Triclinic Ga4Al2PBi2Sb3 from first principles

This crystal was modelled from Ga4Al2PAs5 (R3; itself made from GaAs by substitution) by replacing As by Sb, then replacing 40% of the Sb by Bi in an ordered pattern.

VASP relaxed the cell in r2SCAN, with PBE PAW potentials (Al, P, Ga_d, Sb, Bi_d), a 450 eV cutoff, Gaussian smearing of 0.1 eV. A copy was also relaxed with PBEsol (VASP) and the machine-learned potential PET-OMat-S.

Computing times, on virtual CPUs of a shared Intel Xeon server
Method | k-points | One run
r2SCAN (VASP) | 6×6×6 | 8.1 min on 16 CPUs
PBEsol (VASP) | 6×6×6 | 3.3 min on 16 CPUs
PET-OMat-S | n/a | under 1 s on 1 CPU
One run is the wall time to compute the 12-atom cell from scratch, at fixed geometry with those k-points, plus any analysis of its bands, orbitals and charges, which differs between methods.

The formation energy's elemental references include orthorhombic P.

Property | Method and value
Formation energy (eV/atom) | r2SCAN gives −0.159, PBEsol gives −0.054, PET-OMat-S gives −0.083
Volume per atom (Å³) | r2SCAN gives 28.34, PBEsol gives 28.04, PET-OMat-S gives 29.51
Bulk modulus (GPa) | PET-OMat-S gives 45

It has no band gap in r2SCAN.

At 0 K, PET-OMat-S finds no imaginary vibration at the zone centre.

data_Ga4Al2PBi2Sb3
_symmetry_space_group_name_H-M 'P1'
_symmetry_Int_Tables_number 1
_cell_length_a 7.443
_cell_length_b 7.445
_cell_length_c 8.282
_cell_angle_alpha 63.3
_cell_angle_beta 89.88
_cell_angle_gamma 60.01
loop_
_atom_site_label
_atom_site_fract_x
_atom_site_fract_y
_atom_site_fract_z
Al1 0.1612 0.6871 0.4794
Al2 0.8321 0.3242 0.5176
P1 0.624 0.7498 0.871
Ga1 0.3601 0.9757 0.9913
Ga2 0.5138 0.9776 0.524
Ga3 0.9666 0.6723 0.9892
Ga4 0.6646 0.3642 0.9975
Bi1 0.1239 0.41 0.3742
Sb1 0.7836 0.0935 0.3751
Bi2 0.2894 0.4234 0.8638
Sb2 0.4666 0.7531 0.3697
Sb3 0.962 0.0731 0.891